Relaxed structures: InTe

Biaxial strain was applied to InTe in the (0001) plane. Positive strain is tensile. The atoms and the rest of the lattice relaxed, so that the only stress is the imposed one.

InTe (R3m), relaxed in rev-vdW-DF2 (Quantum ESPRESSO):
{"group": "R3m", "cell": {"a": 4.35, "c": 26.417}, "sites": [["In", "3a", 0, 0, 0.0025], ["In", "3a", 0, 0, 0.8964], ["Te", "3a", 0, 0, 0.51], ["Te", "3a", 0, 0, 0.7219]]}

InTe (R3m), relaxed in HSE06+D3(BJ) (VASP):
{"group": "R3m", "cell": {"a": 4.257, "c": 25.723}, "sites": [["In", "3a", 0, 0, 0.003], ["In", "3a", 0, 0, 0.896], ["Te", "3a", 0, 0, 0.5089], ["Te", "3a", 0, 0, 0.7231]]}

InTe (R3m), relaxed in LDA (SIESTA):
{"group": "R3m", "cell": {"a": 4.289, "c": 25.792}, "sites": [["In", "3a", 0, 0, 0.1038], ["In", "3a", 0, 0, 0.9973], ["Te", "3a", 0, 0, 0.277], ["Te", "3a", 0, 0, 0.491]]}

InTe (R3m), -1.5% biaxial strain in the (0001) plane, relaxed in r2SCAN+D3(BJ) (VASP):
{"group": "R3m", "cell": {"a": 4.253, "c": 27.033}, "sites": [["In", "3a", 0, 0, 0.1019], ["In", "3a", 0, 0, 0.9992], ["Te", "3a", 0, 0, 0.2804], ["Te", "3a", 0, 0, 0.4876]]}

InTe (R3m), -1.5% biaxial strain in the (0001) plane, relaxed in rev-vdW-DF2 (Quantum ESPRESSO):
{"group": "R3m", "cell": {"a": 4.285, "c": 26.735}, "sites": [["In", "3a", 0, 0, 0.0017], ["In", "3a", 0, 0, 0.8972], ["Te", "3a", 0, 0, 0.5101], ["Te", "3a", 0, 0, 0.7219]]}

InTe (R3m), -1.5% biaxial strain in the (0001) plane, relaxed in r2SCAN+D4 (VASP):
{"group": "R3m", "cell": {"a": 4.259, "c": 27.182}, "sites": [["In", "3a", 0, 0, 0.0006], ["In", "3a", 0, 0, 0.8983], ["Te", "3a", 0, 0, 0.513], ["Te", "3a", 0, 0, 0.7191]]}

InTe (R3m), -1.5% biaxial strain in the (0001) plane, relaxed in HSE06+D3(BJ) (VASP):
{"group": "R3m", "cell": {"a": 4.194, "c": 25.987}, "sites": [["In", "3a", 0, 0, 0.1034], ["In", "3a", 0, 0, 0.9977], ["Te", "3a", 0, 0, 0.2767], ["Te", "3a", 0, 0, 0.4913]]}

InTe (R3m), -1.5% biaxial strain in the (0001) plane, relaxed in LDA (SIESTA):
{"group": "R3m", "cell": {"a": 4.225, "c": 26.126}, "sites": [["In", "3a", 0, 0, 0.103], ["In", "3a", 0, 0, 0.9981], ["Te", "3a", 0, 0, 0.2771], ["Te", "3a", 0, 0, 0.4909]]}

InTe (R3m), -3% biaxial strain in the (0001) plane, relaxed in r2SCAN+D3(BJ) (VASP):
{"group": "R3m", "cell": {"a": 4.188, "c": 27.325}, "sites": [["In", "3a", 0, 0, 0.1013], ["In", "3a", 0, 0, 0.9998], ["Te", "3a", 0, 0, 0.2802], ["Te", "3a", 0, 0, 0.4877]]}

InTe (R3m), -3% biaxial strain in the (0001) plane, relaxed in rev-vdW-DF2 (Quantum ESPRESSO):
{"group": "R3m", "cell": {"a": 4.22, "c": 27.034}, "sites": [["In", "3a", 0, 0, 0.0011], ["In", "3a", 0, 0, 0.8978], ["Te", "3a", 0, 0, 0.5101], ["Te", "3a", 0, 0, 0.722]]}

InTe (R3m), -3% biaxial strain in the (0001) plane, relaxed in HSE06+D3(BJ) (VASP):
{"group": "R3m", "cell": {"a": 4.131, "c": 26.28}, "sites": [["In", "3a", 0, 0, 0.0017], ["In", "3a", 0, 0, 0.8972], ["Te", "3a", 0, 0, 0.5085], ["Te", "3a", 0, 0, 0.7235]]}

InTe (R3m), -3% biaxial strain in the (0001) plane, relaxed in LDA (SIESTA):
{"group": "R3m", "cell": {"a": 4.161, "c": 26.443}, "sites": [["In", "3a", 0, 0, 0.1023], ["In", "3a", 0, 0, 0.9988], ["Te", "3a", 0, 0, 0.2771], ["Te", "3a", 0, 0, 0.4909]]}

InTe (R3m), -4.5% biaxial strain in the (0001) plane, relaxed in r2SCAN+D3(BJ) (VASP):
{"group": "R3m", "cell": {"a": 4.123, "c": 27.588}, "sites": [["In", "3a", 0, 0, 0.0004], ["In", "3a", 0, 0, 0.1008], ["Te", "3a", 0, 0, 0.28], ["Te", "3a", 0, 0, 0.4879]]}

InTe (R3m), -4.5% biaxial strain in the (0001) plane, relaxed in rev-vdW-DF2 (Quantum ESPRESSO):
{"group": "R3m", "cell": {"a": 4.154, "c": 27.323}, "sites": [["In", "3a", 0, 0, 0.1016], ["In", "3a", 0, 0, 0.9996], ["Te", "3a", 0, 0, 0.278], ["Te", "3a", 0, 0, 0.49]]}

InTe (R3m), -4.5% biaxial strain in the (0001) plane, relaxed in HSE06+D3(BJ) (VASP):
{"group": "R3m", "cell": {"a": 4.067, "c": 26.47}, "sites": [["In", "3a", 0, 0, 0.1023], ["In", "3a", 0, 0, 0.9988], ["Te", "3a", 0, 0, 0.2761], ["Te", "3a", 0, 0, 0.4919]]}

InTe (R3m), -4.5% biaxial strain in the (0001) plane, relaxed in LDA (SIESTA):
{"group": "R3m", "cell": {"a": 4.096, "c": 26.755}, "sites": [["In", "3a", 0, 0, 0.1017], ["In", "3a", 0, 0, 0.9994], ["Te", "3a", 0, 0, 0.2771], ["Te", "3a", 0, 0, 0.4909]]}

InTe (R3m), -4.5% biaxial strain in the (0001) plane, other dimensions held, relaxed in r2SCAN+D3(BJ) (VASP):
{"group": "R3m", "cell": {"a": 4.123, "c": 26.738}, "sites": [["In", "3a", 0, 0, 0.102], ["In", "3a", 0, 0, 0.9991], ["Te", "3a", 0, 0, 0.2775], ["Te", "3a", 0, 0, 0.4904]]}

InTe (R3m), -4.5% biaxial strain in the (0001) plane, other dimensions held, relaxed in rev-vdW-DF2 (Quantum ESPRESSO):
{"group": "R3m", "cell": {"a": 4.154, "c": 26.413}, "sites": [["In", "3a", 0, 0, 0.1028], ["In", "3a", 0, 0, 0.9982], ["Te", "3a", 0, 0, 0.2753], ["Te", "3a", 0, 0, 0.4928]]}

InTe (R3m), -4.5% biaxial strain in the (0001) plane, other dimensions held, relaxed in HSE06+D3(BJ) (VASP):
{"group": "R3m", "cell": {"a": 4.067, "c": 25.734}, "sites": [["In", "3a", 0, 0, 0.1033], ["In", "3a", 0, 0, 0.9977], ["Te", "3a", 0, 0, 0.2741], ["Te", "3a", 0, 0, 0.4939]]}

InTe (R3m), -4.5% biaxial strain in the (0001) plane, other dimensions held, relaxed in LDA (SIESTA):
{"group": "R3m", "cell": {"a": 4.096, "c": 25.795}, "sites": [["In", "3a", 0, 0, 0.103], ["In", "3a", 0, 0, 0.998], ["Te", "3a", 0, 0, 0.2743], ["Te", "3a", 0, 0, 0.4938]]}
